Relaxed structures: TaMoS2Se2

In TaMoS2Se2, one S atom in 8 (next to 3 Ta) was replaced by P or As. All runs used one cell of 24 atoms, in which the atoms and the lattice relaxed.

P substituting for S (next to 3 Ta) in TaMoS2Se2 (P3m1), 1 in 8, relaxed in PBE+D3(BJ) (VASP):
{"group": "P3m1", "cell": {"a": 6.585, "c": 12.281}, "sites": [["Mo", "1a", 0, 0, 0.2544], ["Mo", "3d", 0.5, 0.0001, 0.2537], ["P", "1a", 0, 0, 0.8843], ["S", "1c", "2/3", "1/3", 0.3756], ["S", "3d", 0.1669, 0.3339, 0.3758], ["S", "3d", 0.5003, 0.0007, 0.8825], ["Se", "1a", 0, 0, 0.6129], ["Se", "1c", "2/3", "1/3", 0.1166], ["Se", "3d", 0.1661, 0.3321, 0.1165], ["Se", "3d", 0.5001, 0.0003, 0.6139], ["Ta", "1c", "2/3", "1/3", 0.756], ["Ta", "3d", 0.1651, 0.3302, 0.7577]]}

As substituting for S (next to 3 Ta) in TaMoS2Se2 (P3m1), 1 in 8, relaxed in PBE+D3(BJ) (VASP):
{"group": "P3m1", "cell": {"a": 6.583, "c": 12.348}, "sites": [["As", "1a", 0, 0, 0.8977], ["Mo", "1a", 0, 0, 0.2546], ["Mo", "3d", 0.5001, 0.0002, 0.2543], ["S", "1c", "2/3", "1/3", 0.3756], ["S", "3d", 0.0011, 0.5005, 0.8798], ["S", "3d", 0.1668, 0.3336, 0.3757], ["Se", "1a", 0, 0, 0.6122], ["Se", "1c", "2/3", "1/3", 0.1176], ["Se", "3d", 0.0002, 0.5001, 0.613], ["Se", "3d", 0.1664, 0.3327, 0.1178], ["Ta", "1c", "2/3", "1/3", 0.7558], ["Ta", "3d", 0.1648, 0.3296, 0.7548]]}
